Relaxed structures: Ga2AsSb

Biaxial strain was applied to Ga2AsSb in the (0001) plane. Positive strain is tensile. The atoms and the rest of the lattice relaxed, so that the only stress is the imposed one.

Ga2AsSb (P3m1), +1% biaxial strain in the (0001) plane, relaxed in PBE (Quantum ESPRESSO):
{"group": "P3m1", "cell": {"a": 4.266, "c": 6.938}, "sites": [["As", "1b", "1/3", "2/3", 0.3747], ["Ga", "1b", "1/3", "2/3", 0.0138], ["Ga", "1c", "2/3", "1/3", 0.4852], ["Sb", "1c", "2/3", "1/3", 0.8743]]}

Ga2AsSb (P3m1), +2% biaxial strain in the (0001) plane, relaxed in PBE (Quantum ESPRESSO):
{"group": "P3m1", "cell": {"a": 4.308, "c": 6.915}, "sites": [["As", "1b", "1/3", "2/3", 0.3753], ["Ga", "1b", "1/3", "2/3", 0.0127], ["Ga", "1c", "2/3", "1/3", 0.4847], ["Sb", "1c", "2/3", "1/3", 0.8754]]}

Ga2AsSb (P3m1), +3% biaxial strain in the (0001) plane, relaxed in PBE (Quantum ESPRESSO):
{"group": "P3m1", "cell": {"a": 4.35, "c": 6.888}, "sites": [["As", "1b", "1/3", "2/3", 0.3762], ["Ga", "1b", "1/3", "2/3", 0.0115], ["Ga", "1c", "2/3", "1/3", 0.4838], ["Sb", "1c", "2/3", "1/3", 0.8765]]}

Ga2AsSb (P3m1), +3% biaxial strain in the (0001) plane, other dimensions held, relaxed in PBE (Quantum ESPRESSO):
{"group": "P3m1", "cell": {"a": 4.35, "c": 6.963}, "sites": [["As", "1b", "1/3", "2/3", 0.3751], ["Ga", "1b", "1/3", "2/3", 0.0125], ["Ga", "1c", "2/3", "1/3", 0.4846], ["Sb", "1c", "2/3", "1/3", 0.8758]]}
